Relaxed structures: Rb2AgF5

A uniaxial stress strained Rb2AgF5 along [100]. Positive strain is tensile. Indices refer to the conventional cell of the ordered crystal (P4/mmm). The atoms and the rest of the lattice relaxed, so that the only stress is the imposed one.

Rb2AgF5 (P4/mmm), relaxed in r2SCAN (VASP):
{"group": "P4/mmm", "cell": {"a": 5.984, "c": 4.353}, "sites": [["Ag", "1a", 0, 0, 0], ["F", "1b", 0, 0, 0.5], ["F", "4j", 0.237, 0.237, 0], ["Rb", "2e", 0, 0.5, 0.5]]}

Rb2AgF5 (P4/mmm), relaxed in PBEsol (Quantum ESPRESSO):
{"group": "P4/mmm", "cell": {"a": 6.025, "c": 4.33}, "sites": [["Ag", "1a", 0, 0, 0], ["F", "1b", 0, 0, 0.5], ["F", "4j", 0.236, 0.236, 0], ["Rb", "2e", 0, 0.5, 0.5]]}

Rb2AgF5 (P4/mmm), relaxed in LDA (SIESTA):
{"group": "P4/mmm", "cell": {"a": 5.681, "c": 4.202}, "sites": [["Ag", "1a", 0, 0, 0], ["F", "1b", 0, 0, 0.5], ["F", "4j", 0.2501, 0.2501, 0], ["Rb", "2e", 0, 0.5, 0.5]]}

Rb2AgF5 (P4/mmm), -0.5% uniaxial strain along [100], relaxed in r2SCAN (VASP):
{"group": "Pmmm", "cell": {"a": 4.358, "b": 5.954, "c": 5.986}, "sites": [["Ag", "1a", 0, 0, 0], ["F", "1b", 0.5, 0, 0], ["F", "4u", 0, 0.2378, 0.2371], ["Rb", "1d", 0.5, 0, 0.5], ["Rb", "1f", 0.5, 0.5, 0]]}

Rb2AgF5 (P4/mmm), -0.5% uniaxial strain along [100], relaxed in PBEsol (Quantum ESPRESSO):
{"group": "Pmmm", "cell": {"a": 4.334, "b": 5.994, "c": 6.028}, "sites": [["Ag", "1a", 0, 0, 0], ["F", "1b", 0.5, 0, 0], ["F", "4u", 0, 0.2368, 0.236], ["Rb", "1d", 0.5, 0, 0.5], ["Rb", "1f", 0.5, 0.5, 0]]}

Rb2AgF5 (P4/mmm), -0.5% uniaxial strain along [100], relaxed in LDA (SIESTA):
{"group": "Pmmm", "cell": {"a": 4.207, "b": 5.652, "c": 5.683}, "sites": [["Ag", "1a", 0, 0, 0], ["F", "1b", 0.5, 0, 0], ["F", "4u", 0, 0.2508, 0.2503], ["Rb", "1d", 0.5, 0, 0.5], ["Rb", "1f", 0.5, 0.5, 0]]}

Rb2AgF5 (P4/mmm), -1% uniaxial strain along [100], relaxed in r2SCAN (VASP):
{"group": "Pmmm", "cell": {"a": 4.365, "b": 5.924, "c": 5.987}, "sites": [["Ag", "1a", 0, 0, 0], ["F", "1b", 0.5, 0, 0], ["F", "4u", 0, 0.2385, 0.2372], ["Rb", "1d", 0.5, 0, 0.5], ["Rb", "1f", 0.5, 0.5, 0]]}

Rb2AgF5 (P4/mmm), -1% uniaxial strain along [100], relaxed in PBEsol (Quantum ESPRESSO):
{"group": "Pmmm", "cell": {"a": 4.338, "b": 5.964, "c": 6.031}, "sites": [["Ag", "1a", 0, 0, 0], ["F", "1b", 0.5, 0, 0], ["F", "4u", 0, 0.2376, 0.2361], ["Rb", "1d", 0.5, 0, 0.5], ["Rb", "1f", 0.5, 0.5, 0]]}

Rb2AgF5 (P4/mmm), -1% uniaxial strain along [100], relaxed in LDA (SIESTA):
{"group": "Pmmm", "cell": {"a": 4.213, "b": 5.624, "c": 5.685}, "sites": [["Ag", "1a", 0, 0, 0], ["F", "1b", 0.5, 0, 0], ["F", "4u", 0, 0.2516, 0.2504], ["Rb", "1d", 0.5, 0, 0.5], ["Rb", "1f", 0.5, 0.5, 0]]}

Rb2AgF5 (P4/mmm), -1.5% uniaxial strain along [100], relaxed in r2SCAN (VASP):
{"group": "Pmmm", "cell": {"a": 4.372, "b": 5.894, "c": 5.987}, "sites": [["Ag", "1a", 0, 0, 0], ["F", "1b", 0.5, 0, 0], ["F", "4u", 0, 0.2393, 0.2373], ["Rb", "1d", 0.5, 0, 0.5], ["Rb", "1f", 0.5, 0.5, 0]]}

Rb2AgF5 (P4/mmm), -1.5% uniaxial strain along [100], relaxed in PBEsol (Quantum ESPRESSO):
{"group": "Pmmm", "cell": {"a": 4.342, "b": 5.934, "c": 6.034}, "sites": [["Ag", "1a", 0, 0, 0], ["F", "1b", 0.5, 0, 0], ["F", "4u", 0, 0.2384, 0.2361], ["Rb", "1d", 0.5, 0, 0.5], ["Rb", "1f", 0.5, 0.5, 0]]}

Rb2AgF5 (P4/mmm), -1.5% uniaxial strain along [100], relaxed in LDA (SIESTA):
{"group": "Pmmm", "cell": {"a": 4.218, "b": 5.596, "c": 5.689}, "sites": [["Ag", "1a", 0, 0, 0], ["F", "1b", 0.5, 0, 0], ["F", "4u", 0, 0.2522, 0.2505], ["Rb", "1d", 0.5, 0, 0.5], ["Rb", "1f", 0.5, 0.5, 0]]}

Rb2AgF5 (P4/mmm), -1.5% uniaxial strain along [100], other dimensions held, relaxed in r2SCAN (VASP):
{"group": "Pmmm", "cell": {"a": 4.353, "b": 5.894, "c": 5.984}, "sites": [["Ag", "1a", 0, 0, 0], ["F", "1b", 0.5, 0, 0], ["F", "4u", 0, 0.2396, 0.2377], ["Rb", "1d", 0.5, 0, 0.5], ["Rb", "1f", 0.5, 0.5, 0]]}

Rb2AgF5 (P4/mmm), -1.5% uniaxial strain along [100], other dimensions held, relaxed in PBEsol (Quantum ESPRESSO):
{"group": "Pmmm", "cell": {"a": 4.33, "b": 5.934, "c": 6.025}, "sites": [["Ag", "1a", 0, 0, 0], ["F", "1b", 0.5, 0, 0], ["F", "4u", 0, 0.2385, 0.2366], ["Rb", "1d", 0.5, 0, 0.5], ["Rb", "1f", 0.5, 0.5, 0]]}

Rb2AgF5 (P4/mmm), -1.5% uniaxial strain along [100], other dimensions held, relaxed in LDA (SIESTA):
{"group": "Pmmm", "cell": {"a": 4.202, "b": 5.596, "c": 5.681}, "sites": [["Ag", "1a", 0, 0, 0], ["F", "1b", 0.5, 0, 0], ["F", "4u", 0, 0.2525, 0.251], ["Rb", "1d", 0.5, 0, 0.5], ["Rb", "1f", 0.5, 0.5, 0]]}
